Relaxed structures: NiTe

Films of NiTe with (100) faces were cut to different thicknesses. Each has the bulk's composition, and bare surfaces. The in-plane lattice was held at the bulk's, and all atoms relaxed.

The (100) surface of NiTe (I4/m), 4.5 Å film, relaxed in r2SCAN (VASP):
8
Lattice="3.7831 0 0 0 9.1947 0 0 0 16.0404" pbc="T T F"
Te 1.892 7.489 6.623
Te 0 3.954 6.905
Ni 0 1.605 7.907
Ni 1.892 5.433 8.025
Ni 0 8.359 8.015
Ni 1.892 2.992 8.134
Te 1.892 0.643 9.135
Te 0 6.303 9.417

The (100) surface of NiTe (I4/m), 4.5 Å film, relaxed in PBEsol (VASP):
8
Lattice="3.7882 0 0 0 9.0451 0 0 0 16.0404" pbc="T T F"
Te 1.894 7.439 6.567
Te 0 3.936 6.983
Ni 0 1.546 7.847
Ni 1.894 5.441 8.002
Ni 0 8.127 8.038
Ni 1.894 2.976 8.193
Te 1.894 0.587 9.058
Te 0 6.129 9.474

The (100) surface of NiTe (I4/m), 9.0 Å film, relaxed in r2SCAN (VASP):
16
Lattice="3.7831 0 0 0 9.1947 0 0 0 20.5629" pbc="T T F"
Te 1.892 6.994 6.566
Ni 0 1.597 6.89
Ni 0 8.345 7.576
Te 0 3.857 7.797
Te 1.892 0.745 8.141
Ni 1.892 5.384 8.554
Ni 1.892 3.003 9.43
Te 0 6.8 9.565
Te 0 2.395 10.998
Ni 1.892 6.192 11.133
Ni 1.892 3.811 12.009
Te 1.892 8.449 12.422
Te 0 5.338 12.766
Ni 0 0.849 12.987
Ni 0 7.598 13.673
Te 1.892 2.2 13.997

The (100) surface of NiTe (I4/m), 9.0 Å film, relaxed in PBEsol (VASP):
16
Lattice="3.7882 0 0 0 9.0451 0 0 0 20.5629" pbc="T T F"
Te 1.894 6.872 6.63
Ni 0 1.599 6.867
Ni 0 8.236 7.59
Te 0 3.808 7.858
Te 1.894 0.764 8.123
Ni 1.894 5.304 8.615
Ni 1.894 2.944 9.452
Te 0 6.728 9.578
Te 0 2.317 10.985
Ni 1.894 6.101 11.111
Ni 1.894 3.741 11.948
Te 1.894 8.281 12.44
Te 0 5.237 12.704
Ni 0 0.809 12.973
Ni 0 7.446 13.696
Te 1.894 2.174 13.933

The (100) surface of NiTe (I4/m), 13.6 Å film, relaxed in r2SCAN (VASP):
24
Lattice="3.7831 0 0 0 9.1947 0 0 0 25.0855" pbc="T T F"
Te 1.892 7.006 6.486
Ni 0 1.637 6.857
Ni 0 8.372 7.47
Te 0 3.862 7.829
Te 1.892 0.764 8.082
Ni 1.892 5.409 8.505
Ni 1.892 2.993 9.475
Te 0 6.859 9.481
Ni 1.892 6.215 11.046
Te 0 2.35 11.05
Ni 1.892 3.829 12.006
Te 1.892 8.384 12.454
Te 0 5.408 12.631
Ni 0 0.768 13.08
Te 1.892 2.248 14.035
Ni 0 7.578 14.04
Ni 0 1.604 15.61
Te 1.892 6.933 15.604
Ni 0 8.383 16.581
Te 0 3.833 17.004
Te 1.892 0.736 17.257
Ni 1.892 5.42 17.616
Ni 1.892 2.961 18.229
Te 0 6.786 18.599

The (100) surface of NiTe (I4/m), 13.6 Å film, relaxed in PBEsol (VASP):
24
Lattice="3.7882 0 0 0 9.0451 0 0 0 25.0855" pbc="T T F"
Te 1.894 6.888 6.582
Ni 0 1.626 6.87
Ni 0 8.26 7.526
Te 0 3.801 7.915
Te 1.894 0.785 8.112
Ni 1.894 5.316 8.579
Ni 1.894 2.948 9.54
Te 0 6.768 9.518
Ni 1.894 6.116 11.048
Te 0 2.298 11.077
Ni 1.894 3.777 12.008
Te 1.894 8.238 12.462
Te 0 5.33 12.624
Ni 0 0.746 13.077
Te 1.894 2.224 14.009
Ni 0 7.452 14.038
Ni 0 1.575 15.545
Te 1.894 6.799 15.568
Ni 0 8.251 16.506
Te 0 3.737 16.973
Te 1.894 0.722 17.171
Ni 1.894 5.308 17.559
Ni 1.894 2.897 18.215
Te 0 6.68 18.503
